Orthorhombic FeSeO4 from first principles

This crystal was derived from MnSeO4 (Cmcm) by replacing Mn by Fe.

Structure relaxed by PBEsol in our DFT code. Also run on that structure: local-orbital PBE+U (GPAW; U = 5.0 eV on Cu 3d, U = 4.0 eV on Fe 3d, U = 3.9 eV on Mn 3d). Relaxed separately: the machine-learned potential MACE-MPA-0.

Computing times, on virtual CPUs of a shared Intel Xeon (Granite Rapids) server
Method | k-points | One run
PBEsol (our DFT code) | 7×7×5 | 2.3 min on 1 CPU
PBE+U (GPAW) | 7×7×5 | not given
r2SCAN (our DFT code) | 7×7×5 | 2.6 min on 2 CPUs
HSE06 (our DFT code) | 4×4×3 | 6.6 min on 2 CPUs
MACE-MPA-0 | n/a | under 1 s on 1 CPU
One run is the wall time to compute the 12-atom cell from scratch, at fixed geometry with those k-points, plus any analysis of its bands, orbitals and charges, which differs between methods.

The cell's proportions changed by 38% as it relaxed. A machine-learned potential finds that this structure, once disturbed, distorts and gains at least 78 meV per atom. Relaxed with PBEsol (VASP) in place of PBEsol (our DFT code), this cell has proportions that differ by 3%, so its geometry is uncertain. Bulk FeSeO4 was computed with parallel spins. At its relaxed geometry under PBEsol, the lower of two antiparallel starts ends about 80 meV per magnetic atom lower, so the moment, gap and stability given are not the ground state's.

The crystal is orthorhombic (Cmcm). Its primitive cell in extended XYZ format, in Å:
12
Lattice="3.2021 -3.4774 0 3.2021 3.4774 0 0 0 5.843" pbc="T T T"
O 3.202 -1.583 2.82
O 3.202 1.583 3.023
O 1.157 0.133 4.382
O 5.248 -0.133 1.461
O 3.202 -1.583 0.102
O 3.202 1.583 5.741
O 5.248 0.133 4.382
O 1.157 -0.133 1.461
Fe 0 0 0
Fe 0 0 2.922
Se 3.202 -0.559 1.461
Se 3.202 0.559 4.382

Property | Method and value
Formation energy (eV/atom) | PBEsol gives −0.911
Spin moment per atom (μB) | PBEsol gives 0.35, PBE+U gives 0.67
Volume per atom (Å³) | PBEsol gives 10.84, MACE-MPA-0 gives 12.82
Bulk modulus (GPa) | MACE-MPA-0 gives 73

It has no band gap in PBEsol, and the states at the Fermi level are mainly Fe d.

At 0 K, PBEsol finds it unstable in this magnetic order.